Monoclinic K3V8O17 from first principles

The starting structure is that of K3Ti8O17 (Cm), with Ti replaced by V.

Method
VASP relaxed the atoms and the lattice in PBE+U, with PBE PAW potentials (O, K_sv, V_pv), a 520 eV cutoff, Gaussian smearing of 0.05 eV, U = 3.25 eV on V d and 6×6×2 k-points along the computed cell's own vectors. r2SCAN was run once at that geometry, with no U, from the same starting spins. The spins are collinear and spin–orbit coupling is left out, so no moment has an orbital part. An atom's moment is the part within a sphere round it, so the atoms' moments needn't add up to the cell's. In a test, such moments on V to Ni lay typically 0.2 to 0.4 μB from measured ordered moments. In a test, a search of spin orders like the one below ended with antiparallel spins for three in four known antiferromagnets, and with parallel ones for seven in eight ferromagnets.

Computing times, on virtual CPUs of a shared server
Method | k-points | Work | Runs | Total CPU time
PBE+U (VASP) | 6×6×2 | 1 cell of 28 atoms, relaxed | 14 | 23 h
r2SCAN (VASP) | 6×6×2 | 1 cell of 28 atoms, fixed geometry | 1 | 4.2 h
A total includes any relaxation, mostly from another method's geometry, and further runs for band edges, spin states, other properties or references, whose cells and meshes can differ.

The PBE+U formation energy is against the pure elements, each relaxed by the same method but with no U on V. It includes the fitted corrections of Wang et al. (2021) that the Materials Project uses: −0.687 eV for each O and −1.700 eV for each V. In a test on known compounds, such values lay typically 0.05 eV per atom from measured enthalpies, and over 0.18 in one case of ten. It doesn't show whether the crystal is stable against other compounds.

Structure
The crystal is monoclinic (Cm). Its 28-atom cell in JSON:
{"lattice_angstrom": [[0.0, -3.9207, 0.0], [-7.8316, 1.9604, -0.0219], [1.0718, 0.0, -11.9369]], "species": ["O", "O", "O", "O", "O", "O", "O", "O", "O", "O", "O", "O", "O", "O", "O", "O", "O", "K", "K", "K", "V", "V", "V", "V", "V", "V", "V", "V"], "fractional": [[0.8279, 0.6557, 0.0734], [0.1761, 0.3522, 0.9352], [0.7282, 0.4563, 0.5685], [0.271, 0.542, 0.4345], [0.6401, 0.2802, 0.0872], [0.3614, 0.7228, 0.9203], [0.6847, 0.3694, 0.3262], [0.3164, 0.6327, 0.682], [0.8915, 0.783, 0.5412], [0.1076, 0.2152, 0.4667], [0.0082, 0.0165, 0.0062], [0.8514, 0.7028, 0.3015], [0.151, 0.302, 0.707], [0.7738, 0.5476, 0.8149], [0.2253, 0.4506, 0.1858], [0.9375, 0.8751, 0.7811], [0.0643, 0.1286, 0.2273], [0.5594, 0.1187, 0.8214], [0.441, 0.882, 0.1697], [0.498, 0.9959, 0.4879], [0.8459, 0.6918, 0.6733], [0.1533, 0.3065, 0.3259], [0.7524, 0.5047, 0.1686], [0.2501, 0.5003, 0.8353], [0.8881, 0.7762, 0.9233], [0.1119, 0.2238, 0.071], [0.7967, 0.5933, 0.4216], [0.2, 0.4, 0.5822]]}

Spin moments in μB, in the same order of atoms:
PBE+U: −0.10 −0.10 −0.01 −0.01 −0.01 −0.05 −0.01 −0.02 −0.06 0.03 −0.14 −0.08 −0.08 −0.01 −0.01 −0.04 −0.08 0.00 0.00 0.00 1.07 1.05 1.11 1.11 1.81 1.17 1.05 1.05
r2SCAN: −0.12 −0.13 −0.01 0.00 −0.01 −0.05 0.00 −0.01 −0.09 0.04 −0.17 −0.10 −0.09 0.00 0.00 −0.08 −0.09 0.00 0.00 0.00 1.07 1.04 1.11 1.16 1.70 1.25 1.05 1.03

Results
Net spin moment of the 28-atom cell: PBE+U gives 9.00 μB, r2SCAN gives 9.00 μB
Formation energy: PBE+U gives −2.467 eV/atom
Volume: PBE+U gives 13.09 Å³ per atom

In PBE+U the state given has parallel spins, and a gap at the computed k-points. Its spins started with sizes of 3 μB on V. The crystal was first relaxed from a start with parallel spins, and two other patterns of signs were then tried at that geometry. The first state is the one given. The nearest other had antiparallel spins that don't cancel, with a net moment of 1.00 μB for this cell, and lay 10 meV per atom of V above it. An order that wasn't tried may lie lower. The relaxation kept the symmetry of the atoms and their starting spins. Any distortions of under 0.02 Å were then averaged out.